Relaxed structures: Ta3MoAsP3

In Ta3MoAsP3, every As atom was replaced by Si, Ge or Sn. Each began in the structure of Ta3MoAsP3, and the atoms and the lattice relaxed within its symmetry.

Ta3MoAsP3 (Amm2), relaxed in r2SCAN+D3(BJ)-ATM:
{"group": "Amm2", "cell": {"a": 3.292, "b": 6.644, "c": 11.492}, "sites": [["As", "2b", 0.5, 0, 0.0025], ["Mo", "2a", 0, 0, 0.1725], ["P", "2b", 0.5, 0, 0.5003], ["P", "4e", 0.5, 0.2473, 0.2487], ["Ta", "2a", 0, 0, 0.6672], ["Ta", "4d", 0, 0.242, 0.4134]]}

Ta3MoSiP3 (Amm2), relaxed in PBEsol:
{"group": "Amm2", "cell": {"a": 3.33, "b": 6.512, "c": 11.301}, "sites": [["Mo", "2a", 0, 0, 0.1689], ["P", "2b", 0.5, 0, 0.4996], ["P", "4e", 0.5, 0.2459, 0.2486], ["Si", "2b", 0.5, 0, 0.0049], ["Ta", "2a", 0, 0, 0.6668], ["Ta", "4d", 0, 0.2465, 0.4147]]}

Ta3MoSiP3 (Amm2), relaxed in r2SCAN+D3(BJ)-ATM:
{"group": "Amm2", "cell": {"a": 3.317, "b": 6.565, "c": 11.386}, "sites": [["Mo", "2a", 0, 0, 0.1686], ["P", "2b", 0.5, 0, 0.4996], ["P", "4e", 0.5, 0.246, 0.2485], ["Si", "2b", 0.5, 0, 0.0049], ["Ta", "2a", 0, 0, 0.667], ["Ta", "4d", 0, 0.247, 0.4148]]}

Ta3MoGeP3 (Amm2), relaxed in PBEsol:
{"group": "Amm2", "cell": {"a": 3.342, "b": 6.543, "c": 11.358}, "sites": [["Ge", "2b", 0.5, 0, 0.0041], ["Mo", "2a", 0, 0, 0.1717], ["P", "2b", 0.5, 0, 0.4998], ["P", "4e", 0.5, 0.246, 0.2486], ["Ta", "2a", 0, 0, 0.667], ["Ta", "4d", 0, 0.243, 0.4134]]}

Ta3MoGeP3 (Amm2), relaxed in r2SCAN+D3(BJ)-ATM:
{"group": "Amm2", "cell": {"a": 3.329, "b": 6.597, "c": 11.446}, "sites": [["Ge", "2b", 0.5, 0, 0.0042], ["Mo", "2a", 0, 0, 0.1716], ["P", "2b", 0.5, 0, 0.4998], ["P", "4e", 0.5, 0.2462, 0.2486], ["Ta", "2a", 0, 0, 0.6671], ["Ta", "4d", 0, 0.2434, 0.4134]]}

Ta3MoSnP3 (Amm2), relaxed in PBEsol:
{"group": "Amm2", "cell": {"a": 3.347, "b": 6.673, "c": 11.773}, "sites": [["Mo", "2a", 0, 0, 0.1843], ["P", "2b", 0.5, 0, 0.4995], ["P", "4e", 0.5, 0.2494, 0.2482], ["Sn", "2b", 0.5, 0, 0.0084], ["Ta", "2a", 0, 0, 0.6653], ["Ta", "4d", 0, 0.2307, 0.4064]]}

Ta3MoSnP3 (Amm2), relaxed in r2SCAN+D3(BJ)-ATM:
{"group": "Amm2", "cell": {"a": 3.325, "b": 6.769, "c": 11.849}, "sites": [["Mo", "2a", 0, 0, 0.184], ["P", "2b", 0.5, 0, 0.5001], ["P", "4e", 0.5, 0.2488, 0.2479], ["Sn", "2b", 0.5, 0, 0.0073], ["Ta", "2a", 0, 0, 0.6663], ["Ta", "4d", 0, 0.2293, 0.4066]]}

Ta3MoSnP3 (Amm2), held on the lattice of Ta3MoAsP3, relaxed in r2SCAN:
{"group": "Amm2", "cell": {"a": 3.297, "b": 6.669, "c": 11.535}, "sites": [["Mo", "2a", 0, 0, 0.1833], ["P", "2b", 0.5, 0, 0.5001], ["P", "4e", 0.5, 0.2489, 0.2476], ["Sn", "2b", 0.5, 0, 0.0063], ["Ta", "2a", 0, 0, 0.6664], ["Ta", "4d", 0, 0.2301, 0.4076]]}

Ta3MoSnP3 (Amm2), held on the lattice of Ta3MoAsP3, relaxed in PBEsol:
{"group": "Amm2", "cell": {"a": 3.297, "b": 6.599, "c": 11.419}, "sites": [["Mo", "2a", 0, 0, 0.1835], ["P", "2b", 0.5, 0, 0.4999], ["P", "4e", 0.5, 0.2492, 0.2477], ["Sn", "2b", 0.5, 0, 0.0064], ["Ta", "2a", 0, 0, 0.666], ["Ta", "4d", 0, 0.2307, 0.4077]]}

Ta3MoSnP3 (Amm2), held on the lattice of Ta3MoAsP3, relaxed in r2SCAN+D3(BJ)-ATM:
{"group": "Amm2", "cell": {"a": 3.292, "b": 6.645, "c": 11.492}, "sites": [["Mo", "2a", 0, 0, 0.1833], ["P", "2b", 0.5, 0, 0.5001], ["P", "4e", 0.5, 0.2491, 0.2476], ["Sn", "2b", 0.5, 0, 0.0064], ["Ta", "2a", 0, 0, 0.6663], ["Ta", "4d", 0, 0.2305, 0.4077]]}
